Relaxed structures: CaMg3O4

In CaMg3O4, every Ca atom was replaced by Sr, Cd or Ba. Each began in the structure of CaMg3O4, and the atoms and the lattice relaxed within its symmetry.

CaMg3O4 (Cmmm), relaxed in BEEF-vdW (VASP):
{"group": "Cmmm", "cell": {"a": 6.274, "b": 8.862, "c": 3.13}, "sites": [["Ca", "2a", 0, 0, 0], ["Mg", "2b", 0, 0.5, 0], ["Mg", "4f", 0.25, 0.25, 0.5], ["O", "4h", 0.2324, 0.5, 0.5], ["O", "4i", 0, 0.2587, 0]]}

CaMg3O4 (Cmmm), relaxed in LDA (Quantum ESPRESSO):
{"group": "Cmmm", "cell": {"a": 6.116, "b": 8.638, "c": 3.053}, "sites": [["Ca", "2a", 0, 0, 0], ["Mg", "2b", 0, 0.5, 0], ["Mg", "4f", 0.25, 0.25, 0.5], ["O", "4h", 0.2324, 0.5, 0.5], ["O", "4i", 0, 0.2588, 0]]}

CaMg3O4 (Cmmm), relaxed in vdW-DF-cx (SIESTA):
{"group": "Cmmm", "cell": {"a": 6.244, "b": 8.819, "c": 3.117}, "sites": [["Ca", "2a", 0, 0, 0], ["Mg", "2b", 0, 0.5, 0], ["Mg", "4f", 0.25, 0.25, 0.5], ["O", "4h", 0.2339, 0.5, 0.5], ["O", "4i", 0, 0.2581, 0]]}

SrMg3O4 (Cmmm), relaxed in r2SCAN (VASP):
{"group": "Cmmm", "cell": {"a": 6.386, "b": 8.99, "c": 3.158}, "sites": [["Mg", "2b", 0, 0.5, 0], ["Mg", "4f", 0.25, 0.25, 0.5], ["O", "4h", 0.2198, 0.5, 0.5], ["O", "4i", 0, 0.2643, 0], ["Sr", "2a", 0, 0, 0]]}

SrMg3O4 (Cmmm), relaxed in BEEF-vdW (VASP):
{"group": "Cmmm", "cell": {"a": 6.467, "b": 9.11, "c": 3.207}, "sites": [["Mg", "2b", 0, 0.5, 0], ["Mg", "4f", 0.25, 0.25, 0.5], ["O", "4h", 0.2213, 0.5, 0.5], ["O", "4i", 0, 0.2638, 0], ["Sr", "2a", 0, 0, 0]]}

SrMg3O4 (Cmmm), relaxed in LDA (Quantum ESPRESSO):
{"group": "Cmmm", "cell": {"a": 6.307, "b": 8.878, "c": 3.123}, "sites": [["Mg", "2b", 0, 0.5, 0], ["Mg", "4f", 0.25, 0.25, 0.5], ["O", "4h", 0.2208, 0.5, 0.5], ["O", "4i", 0, 0.264, 0], ["Sr", "2a", 0, 0, 0]]}

SrMg3O4 (Cmmm), relaxed in vdW-DF-cx (SIESTA):
{"group": "Cmmm", "cell": {"a": 6.431, "b": 9.063, "c": 3.19}, "sites": [["Mg", "2b", 0, 0.5, 0], ["Mg", "4f", 0.25, 0.25, 0.5], ["O", "4h", 0.2225, 0.5, 0.5], ["O", "4i", 0, 0.2632, 0], ["Sr", "2a", 0, 0, 0]]}

CdMg3O4 (Cmmm), relaxed in LDA (Quantum ESPRESSO):
{"group": "Cmmm", "cell": {"a": 6.116, "b": 8.618, "c": 3.037}, "sites": [["Cd", "2a", 0, 0, 0], ["Mg", "2b", 0, 0.5, 0], ["Mg", "4f", 0.25, 0.25, 0.5], ["O", "4h", 0.2273, 0.5, 0.5], ["O", "4i", 0, 0.2603, 0]]}

CdMg3O4 (Cmmm), relaxed in vdW-DF-cx (SIESTA):
{"group": "Cmmm", "cell": {"a": 6.24, "b": 8.798, "c": 3.104}, "sites": [["Cd", "2a", 0, 0, 0], ["Mg", "2b", 0, 0.5, 0], ["Mg", "4f", 0.25, 0.25, 0.5], ["O", "4h", 0.2288, 0.5, 0.5], ["O", "4i", 0, 0.2597, 0]]}

BaMg3O4 (Cmmm), unstable to distortion according to a learned potential, relaxed in PBEsol (VASP):
{"group": "Cmmm", "cell": {"a": 6.597, "b": 9.25, "c": 3.219}, "sites": [["Ba", "2a", 0, 0, 0], ["Mg", "2b", 0, 0.5, 0], ["Mg", "4f", 0.25, 0.25, 0.5], ["O", "4h", 0.2093, 0.5, 0.5], ["O", "4i", 0, 0.2688, 0]]}

BaMg3O4 (Cmmm), unstable to distortion according to a learned potential, relaxed in BEEF-vdW (VASP):
{"group": "Cmmm", "cell": {"a": 6.686, "b": 9.384, "c": 3.272}, "sites": [["Ba", "2a", 0, 0, 0], ["Mg", "2b", 0, 0.5, 0], ["Mg", "4f", 0.25, 0.25, 0.5], ["O", "4h", 0.2098, 0.5, 0.5], ["O", "4i", 0, 0.2687, 0]]}

BaMg3O4 (Cmmm), unstable to distortion according to a learned potential, relaxed in LDA (Quantum ESPRESSO):
{"group": "Cmmm", "cell": {"a": 6.554, "b": 9.185, "c": 3.195}, "sites": [["Ba", "2a", 0, 0, 0], ["Mg", "2b", 0, 0.5, 0], ["Mg", "4f", 0.25, 0.25, 0.5], ["O", "4h", 0.2071, 0.5, 0.5], ["O", "4i", 0, 0.27, 0]]}

BaMg3O4 (Cmmm), unstable to distortion according to a learned potential, relaxed in vdW-DF-cx (SIESTA):
{"group": "Cmmm", "cell": {"a": 6.659, "b": 9.349, "c": 3.262}, "sites": [["Ba", "2a", 0, 0, 0], ["Mg", "2b", 0, 0.5, 0], ["Mg", "4f", 0.25, 0.25, 0.5], ["O", "4h", 0.2101, 0.5, 0.5], ["O", "4i", 0, 0.2686, 0]]}

SrMg3O4 (Cmmm), held on the lattice of CaMg3O4, relaxed in r2SCAN (VASP):
{"group": "Cmmm", "cell": {"a": 6.193, "b": 8.743, "c": 3.086}, "sites": [["Mg", "2b", 0, 0.5, 0], ["Mg", "4f", 0.25, 0.25, 0.5], ["O", "4h", 0.2182, 0.5, 0.5], ["O", "4i", 0, 0.2653, 0], ["Sr", "2a", 0, 0, 0]]}

SrMg3O4 (Cmmm), held on the lattice of CaMg3O4, relaxed in PBEsol (VASP):
{"group": "Cmmm", "cell": {"a": 6.19, "b": 8.743, "c": 3.089}, "sites": [["Mg", "2b", 0, 0.5, 0], ["Mg", "4f", 0.25, 0.25, 0.5], ["O", "4h", 0.2193, 0.5, 0.5], ["O", "4i", 0, 0.265, 0], ["Sr", "2a", 0, 0, 0]]}

SrMg3O4 (Cmmm), held on the lattice of CaMg3O4, relaxed in BEEF-vdW (VASP):
{"group": "Cmmm", "cell": {"a": 6.274, "b": 8.862, "c": 3.13}, "sites": [["Mg", "2b", 0, 0.5, 0], ["Mg", "4f", 0.25, 0.25, 0.5], ["O", "4h", 0.2196, 0.5, 0.5], ["O", "4i", 0, 0.2647, 0], ["Sr", "2a", 0, 0, 0]]}

SrMg3O4 (Cmmm), held on the lattice of CaMg3O4, relaxed in LDA (Quantum ESPRESSO):
{"group": "Cmmm", "cell": {"a": 6.117, "b": 8.639, "c": 3.053}, "sites": [["Mg", "2b", 0, 0.5, 0], ["Mg", "4f", 0.25, 0.25, 0.5], ["O", "4h", 0.2191, 0.5, 0.5], ["O", "4i", 0, 0.265, 0], ["Sr", "2a", 0, 0, 0]]}

SrMg3O4 (Cmmm), held on the lattice of CaMg3O4, relaxed in vdW-DF-cx (SIESTA):
{"group": "Cmmm", "cell": {"a": 6.245, "b": 8.82, "c": 3.117}, "sites": [["Mg", "2b", 0, 0.5, 0], ["Mg", "4f", 0.25, 0.25, 0.5], ["O", "4h", 0.2208, 0.5, 0.5], ["O", "4i", 0, 0.2643, 0], ["Sr", "2a", 0, 0, 0]]}
